Relaxed structures: Sn3Se2Te

In Sn3Se2Te, one Te atom in 4 was replaced by Cl, Sb or Bi. All runs used one cell of 24 atoms, in which the atoms and the lattice relaxed.

Cl substituting for Te in Sn3Se2Te (P-3m1), 1 in 4, relaxed in PBEsol (VASP) (doubtful):
{"group": "P-3m1", "cell": {"a": 8.53, "c": 10.566}, "sites": [["Cl", "1b", 0, 0, 0.5], ["Se", "2d", "1/3", "2/3", 0.8307], ["Se", "6i", 0.1673, 0.3345, 0.158], ["Sn", "1a", 0, 0, 0], ["Sn", "2d", "1/3", "2/3", 0.3182], ["Sn", "3e", 0, 0.5, 0], ["Sn", "6i", 0.1661, 0.3323, 0.6812], ["Te", "3f", 0, 0.5, 0.5]]}

Sb substituting for Te in Sn3Se2Te (P-3m1), 1 in 4, relaxed in PBEsol (VASP):
{"group": "P-3m1", "cell": {"a": 8.48, "c": 10.597}, "sites": [["Sb", "1b", 0, 0, 0.5], ["Se", "2d", "1/3", "2/3", 0.8417], ["Se", "6i", 0.1665, 0.3331, 0.1594], ["Sn", "1a", 0, 0, 0], ["Sn", "2d", "1/3", "2/3", 0.3179], ["Sn", "3e", 0, 0.5, 0], ["Sn", "6i", 0.1635, 0.3269, 0.6765], ["Te", "3f", 0, 0.5, 0.5]]}

Bi substituting for Te in Sn3Se2Te (P-3m1), 1 in 4, relaxed in PBEsol (VASP):
{"group": "P-3m1", "cell": {"a": 8.499, "c": 10.618}, "sites": [["Bi", "1b", 0, 0, 0.5], ["Se", "2d", "1/3", "2/3", 0.8429], ["Se", "6i", 0.1669, 0.3337, 0.1588], ["Sn", "1a", 0, 0, 0], ["Sn", "2d", "1/3", "2/3", 0.3181], ["Sn", "3e", 0, 0.5, 0], ["Sn", "6i", 0.1654, 0.3309, 0.6789], ["Te", "3f", 0, 0.5, 0.5]]}
